Relaxed structures: Ga2SeS

Sheets with different numbers of (100) layers were taken from layered Ga2SeS, stacked as in the bulk. Indices refer to the conventional cell of the ordered crystal (Cm). On the hexagonal axes of the simpler crystal in which S and Se aren't told apart, (100) is of the type {0001}. Each sheet stands free in vacuum, and its atoms and in-plane lattice relaxed.

Ga2SeS (Cm), relaxed in PBE+D3(BJ):
{"group": "Cm", "cell": {"a": 31.948, "b": 3.685, "c": 6.373, "beta": 101.5}, "sites": [["Ga", "2a", 0.0363, 0, 0.0365], ["Ga", "2a", 0.0365, 0.5, 0.5355], ["Ga", "2a", 0.2121, 0, 0.5421], ["Ga", "2a", 0.2125, 0.5, 0.0497], ["Ga", "2a", 0.2902, 0, 0.6272], ["Ga", "2a", 0.2906, 0.5, 0.1208], ["Ga", "2a", 0.4583, 0.5, 0.9586], ["Ga", "2a", 0.4583, 0, 0.4574], ["S", "2a", 0.1787, 0.5, 0.345], ["S", "2a", 0.3238, 0, 0.99], ["S", "2a", 0.4247, 0.5, 0.2576], ["S", "2a", 0.4251, 0, 0.7584], ["Se", "2a", 0.075, 0.5, 0.9086], ["Se", "2a", 0.0754, 0, 0.408], ["Se", "2a", 0.1735, 0, 0.8412], ["Se", "2a", 0.3291, 0.5, 0.4968]]}

A sheet of Ga2SeS (Cm), 1 layer, relaxed in PBE+D3(BJ):
8
Lattice="6.3671 0 0 0 3.6821 0 0 0 17.8715" pbc="T T F"
Se 2.119 0 6.486
S 5.305 1.841 6.665
Ga 4.263 0 7.713
Ga 1.039 1.841 7.712
Ga 4.223 0 10.16
Ga 1.079 1.841 10.16
S 2.122 0 11.208
Se 5.302 1.841 11.387

A sheet of Ga2SeS (Cm), 2 layers, relaxed in PBE+D3(BJ):
16
Lattice="6.3727 0 0 0 3.6829 0 0 0 25.5845" pbc="T T F"
Se 2.119 0 6.48
S 5.312 1.841 6.668
Ga 4.263 0 7.708
Ga 1.044 1.841 7.711
Ga 4.22 0 10.152
Ga 1.086 1.841 10.159
S 2.124 0 11.21
Se 5.306 1.841 11.366
S 4.245 0 14.38
S 1.066 1.841 14.37
Ga 0.003 0 15.416
Ga 3.185 1.841 15.425
Ga 0.002 0 17.863
Ga 3.186 1.841 17.869
Se 4.251 0 19.087
Se 1.06 1.841 19.088

A sheet of Ga2SeS (Cm), 4 layers, relaxed in PBE+D3(BJ):
32
Lattice="6.3739 0 0 0 3.6835 0 0 0 41.2379" pbc="T T F"
Se 2.119 0 6.49
S 5.313 1.842 6.678
Ga 4.263 0 7.717
Ga 1.044 1.842 7.721
Ga 4.22 0 10.162
Ga 1.086 1.842 10.169
S 2.124 0 11.219
Se 5.307 1.842 11.375
S 4.248 0 14.384
S 1.063 1.842 14.372
Ga 0.004 0 15.422
Ga 3.183 1.842 15.421
Ga 0.004 0 17.87
Ga 3.184 1.842 17.863
Se 4.246 0 19.076
Se 1.066 1.842 19.09
Se 5.304 1.842 22.15
S 2.126 0 22.315
Ga 4.224 0 23.37
Ga 1.081 1.842 23.358
Ga 4.269 0 25.814
Ga 1.037 1.842 25.803
S 5.313 1.842 26.857
Se 2.117 0 27.021
S 4.252 0 30.013
S 1.058 1.842 30.024
Ga 6.371 0 31.068
Ga 3.189 1.842 31.058
Ga 6.372 0 33.512
Ga 3.188 1.842 33.506
Se 4.247 0 34.731
Se 1.064 1.842 34.729
